Relaxed structures: Mg2CdZnTe4

A uniaxial stress strained Mg2CdZnTe4 along [010]. Positive strain is tensile. Indices refer to the conventional cell of the ordered crystal (Cm). The atoms and the rest of the lattice relaxed, so that the only stress is the imposed one.

Mg2CdZnTe4 (Cm), -1.5% uniaxial strain along [010], relaxed in r2SCAN:
{"group": "Cm", "cell": {"a": 16.84, "b": 4.452, "c": 7.88, "beta": 117.89}, "sites": [["Cd", "2a", 0.4984, 0.5, 0.6644], ["Mg", "2a", 0.0042, 0.5, 0.1719], ["Mg", "2a", 0.2497, 0.5, 0.0821], ["Te", "2a", 0.1888, 0, 0.8423], ["Te", "2a", 0.193, 0.5, 0.3672], ["Te", "2a", 0.4295, 0, 0.772], ["Te", "2a", 0.4364, 0.5, 0.266], ["Zn", "2a", 0.2501, 0, 0.5842]]}

Mg2CdZnTe4 (Cm), -1.5% uniaxial strain along [010], relaxed in PBEsol:
{"group": "Cm", "cell": {"a": 16.707, "b": 4.422, "c": 7.829, "beta": 117.8}, "sites": [["Cd", "2a", 0.4981, 0.5, 0.6638], ["Mg", "2a", 0.0048, 0.5, 0.1721], ["Mg", "2a", 0.249, 0.5, 0.0815], ["Te", "2a", 0.1879, 0, 0.84], ["Te", "2a", 0.194, 0.5, 0.37], ["Te", "2a", 0.4296, 0, 0.7711], ["Te", "2a", 0.4363, 0.5, 0.2669], ["Zn", "2a", 0.2504, 0, 0.5847]]}

Mg2CdZnTe4 (Cm), -0.75% uniaxial strain along [010], relaxed in r2SCAN:
{"group": "Cm", "cell": {"a": 16.809, "b": 4.486, "c": 7.855, "beta": 117.84}, "sites": [["Cd", "2a", 0.4982, 0.5, 0.6639], ["Mg", "2a", 0.0041, 0.5, 0.1716], ["Mg", "2a", 0.2496, 0.5, 0.0822], ["Te", "2a", 0.1889, 0, 0.8441], ["Te", "2a", 0.1931, 0.5, 0.3688], ["Te", "2a", 0.4297, 0, 0.7705], ["Te", "2a", 0.4366, 0.5, 0.2644], ["Zn", "2a", 0.25, 0, 0.5845]]}

Mg2CdZnTe4 (Cm), -0.75% uniaxial strain along [010], relaxed in PBEsol:
{"group": "Cm", "cell": {"a": 16.675, "b": 4.456, "c": 7.803, "beta": 117.76}, "sites": [["Cd", "2a", 0.4978, 0.5, 0.6631], ["Mg", "2a", 0.0047, 0.5, 0.1718], ["Mg", "2a", 0.2488, 0.5, 0.0816], ["Te", "2a", 0.188, 0, 0.8418], ["Te", "2a", 0.1941, 0.5, 0.3718], ["Te", "2a", 0.4298, 0, 0.7697], ["Te", "2a", 0.4364, 0.5, 0.2651], ["Zn", "2a", 0.2503, 0, 0.5851]]}

Mg2CdZnTe4 (Cm), +0.75% uniaxial strain along [010], relaxed in r2SCAN:
{"group": "Cm", "cell": {"a": 16.746, "b": 4.554, "c": 7.804, "beta": 117.75}, "sites": [["Cd", "2a", 0.4976, 0.5, 0.6628], ["Mg", "2a", 0.0038, 0.5, 0.1709], ["Mg", "2a", 0.2493, 0.5, 0.0825], ["Te", "2a", 0.1892, 0, 0.8477], ["Te", "2a", 0.1934, 0.5, 0.3721], ["Te", "2a", 0.43, 0, 0.7675], ["Te", "2a", 0.437, 0.5, 0.2612], ["Zn", "2a", 0.2497, 0, 0.5853]]}

Mg2CdZnTe4 (Cm), +0.75% uniaxial strain along [010], relaxed in PBEsol:
{"group": "Cm", "cell": {"a": 16.611, "b": 4.523, "c": 7.751, "beta": 117.68}, "sites": [["Cd", "2a", 0.4972, 0.5, 0.6617], ["Mg", "2a", 0.0045, 0.5, 0.1712], ["Mg", "2a", 0.2484, 0.5, 0.0819], ["Te", "2a", 0.1883, 0, 0.8456], ["Te", "2a", 0.1944, 0.5, 0.3755], ["Te", "2a", 0.4303, 0, 0.7666], ["Te", "2a", 0.4367, 0.5, 0.2613], ["Zn", "2a", 0.2502, 0, 0.5861]]}

Mg2CdZnTe4 (Cm), +1.5% uniaxial strain along [010], relaxed in r2SCAN:
{"group": "Cm", "cell": {"a": 16.714, "b": 4.588, "c": 7.778, "beta": 117.71}, "sites": [["Cd", "2a", 0.4974, 0.5, 0.6622], ["Mg", "2a", 0.0037, 0.5, 0.1706], ["Mg", "2a", 0.2491, 0.5, 0.0826], ["Te", "2a", 0.1893, 0, 0.8496], ["Te", "2a", 0.1935, 0.5, 0.3738], ["Te", "2a", 0.4302, 0, 0.766], ["Te", "2a", 0.4372, 0.5, 0.2594], ["Zn", "2a", 0.2497, 0, 0.5859]]}

Mg2CdZnTe4 (Cm), +1.5% uniaxial strain along [010], relaxed in PBEsol:
{"group": "Cm", "cell": {"a": 16.578, "b": 4.557, "c": 7.724, "beta": 117.64}, "sites": [["Cd", "2a", 0.4969, 0.5, 0.6609], ["Mg", "2a", 0.0044, 0.5, 0.1708], ["Mg", "2a", 0.2481, 0.5, 0.0821], ["Te", "2a", 0.1884, 0, 0.8476], ["Te", "2a", 0.1946, 0.5, 0.3774], ["Te", "2a", 0.4306, 0, 0.765], ["Te", "2a", 0.4369, 0.5, 0.2594], ["Zn", "2a", 0.2501, 0, 0.5867]]}

Mg2CdZnTe4 (Cm), +1.5% uniaxial strain along [010], other dimensions held, relaxed in r2SCAN:
{"group": "Cm", "cell": {"a": 16.779, "b": 4.588, "c": 7.83, "beta": 117.8}, "sites": [["Cd", "2a", 0.4974, 0.5, 0.6625], ["Mg", "2a", 0.0035, 0.5, 0.1707], ["Mg", "2a", 0.2491, 0.5, 0.0823], ["Te", "2a", 0.1893, 0, 0.8483], ["Te", "2a", 0.1934, 0.5, 0.3727], ["Te", "2a", 0.4303, 0, 0.767], ["Te", "2a", 0.4372, 0.5, 0.2609], ["Zn", "2a", 0.2497, 0, 0.5856]]}

Mg2CdZnTe4 (Cm), +1.5% uniaxial strain along [010], other dimensions held, relaxed in PBEsol:
{"group": "Cm", "cell": {"a": 16.644, "b": 4.557, "c": 7.777, "beta": 117.72}, "sites": [["Cd", "2a", 0.4971, 0.5, 0.6615], ["Mg", "2a", 0.0041, 0.5, 0.1709], ["Mg", "2a", 0.2482, 0.5, 0.0818], ["Te", "2a", 0.1885, 0, 0.8463], ["Te", "2a", 0.1945, 0.5, 0.3761], ["Te", "2a", 0.4306, 0, 0.766], ["Te", "2a", 0.4369, 0.5, 0.2613], ["Zn", "2a", 0.2501, 0, 0.5862]]}
